Relaxed structures: Ta2NiAs

Biaxial strain was applied to Ta2NiAs in the (100) plane. Positive strain is tensile. Indices refer to the conventional cell of the ordered crystal (P21/m). The atoms and the rest of the lattice relaxed, so that the only stress is the imposed one.

Ta2NiAs (P21/m), relaxed in PBEsol (VASP):
{"group": "P2_1/m", "cell": {"a": 5.092, "b": 3.576, "c": 7.0, "beta": 109.85}, "sites": [["As", "2e", 0.3544, 0.25, 0.2167], ["Ni", "2e", 0.3502, 0.25, 0.7142], ["Ta", "2e", 0.1844, 0.75, 0.4274], ["Ta", "2e", 0.1918, 0.75, 0.9189]]}

Ta2NiAs (P21/m), -1% biaxial strain in the (100) plane, relaxed in r2SCAN (VASP):
{"group": "P2_1/m", "cell": {"a": 5.167, "b": 3.544, "c": 6.981, "beta": 109.54}, "sites": [["As", "2e", 0.3585, 0.25, 0.2165], ["Ni", "2e", 0.3505, 0.25, 0.7144], ["Ta", "2e", 0.1818, 0.75, 0.4261], ["Ta", "2e", 0.1837, 0.75, 0.9173]]}

Ta2NiAs (P21/m), -1% biaxial strain in the (100) plane, relaxed in PBEsol (VASP):
{"group": "P2_1/m", "cell": {"a": 5.138, "b": 3.54, "c": 6.93, "beta": 109.5}, "sites": [["As", "2e", 0.3569, 0.25, 0.2169], ["Ni", "2e", 0.3504, 0.25, 0.7146], ["Ta", "2e", 0.1817, 0.75, 0.4262], ["Ta", "2e", 0.1857, 0.75, 0.9178]]}

Ta2NiAs (P21/m), +1% biaxial strain in the (100) plane, relaxed in r2SCAN (VASP):
{"group": "P2_1/m", "cell": {"a": 5.081, "b": 3.616, "c": 7.123, "beta": 110.26}, "sites": [["As", "2e", 0.3525, 0.25, 0.2164], ["Ni", "2e", 0.3506, 0.25, 0.714], ["Ta", "2e", 0.1867, 0.75, 0.4289], ["Ta", "2e", 0.1964, 0.75, 0.9192]]}

Ta2NiAs (P21/m), +1% biaxial strain in the (100) plane, relaxed in PBEsol (VASP):
{"group": "P2_1/m", "cell": {"a": 5.053, "b": 3.612, "c": 7.07, "beta": 110.19}, "sites": [["As", "2e", 0.3514, 0.25, 0.2165], ["Ni", "2e", 0.3501, 0.25, 0.7138], ["Ta", "2e", 0.1871, 0.75, 0.429], ["Ta", "2e", 0.1979, 0.75, 0.9197]]}

Ta2NiAs (P21/m), +2% biaxial strain in the (100) plane, relaxed in r2SCAN (VASP):
{"group": "P2_1/m", "cell": {"a": 5.046, "b": 3.652, "c": 7.187, "beta": 110.48}, "sites": [["As", "2e", 0.1329, 0.75, 0.7839], ["Ni", "2e", 0.3631, 0.25, 0.714], ["Ta", "2e", 0.2416, 0.75, 0.4308], ["Ta", "2e", 0.2827, 0.25, 0.0803]]}

Ta2NiAs (P21/m), +2% biaxial strain in the (100) plane, relaxed in PBEsol (VASP):
{"group": "P2_1/m", "cell": {"a": 5.019, "b": 3.648, "c": 7.14, "beta": 110.53}, "sites": [["As", "2e", 0.3486, 0.25, 0.2163], ["Ni", "2e", 0.3502, 0.25, 0.7137], ["Ta", "2e", 0.1897, 0.75, 0.4307], ["Ta", "2e", 0.2035, 0.75, 0.9204]]}

Ta2NiAs (P21/m), +2% biaxial strain in the (100) plane, other dimensions held, relaxed in r2SCAN (VASP):
{"group": "P2_1/m", "cell": {"a": 5.133, "b": 3.652, "c": 7.193, "beta": 110.27}, "sites": [["As", "2e", 0.3524, 0.25, 0.2167], ["Ni", "2e", 0.3509, 0.25, 0.7145], ["Ta", "2e", 0.1855, 0.75, 0.4292], ["Ta", "2e", 0.1962, 0.75, 0.9187]]}

Ta2NiAs (P21/m), +2% biaxial strain in the (100) plane, other dimensions held, relaxed in PBEsol (VASP):
{"group": "P2_1/m", "cell": {"a": 5.104, "b": 3.648, "c": 7.14, "beta": 110.21}, "sites": [["As", "2e", 0.3514, 0.25, 0.2168], ["Ni", "2e", 0.3505, 0.25, 0.7143], ["Ta", "2e", 0.1859, 0.75, 0.4292], ["Ta", "2e", 0.1979, 0.75, 0.9193]]}
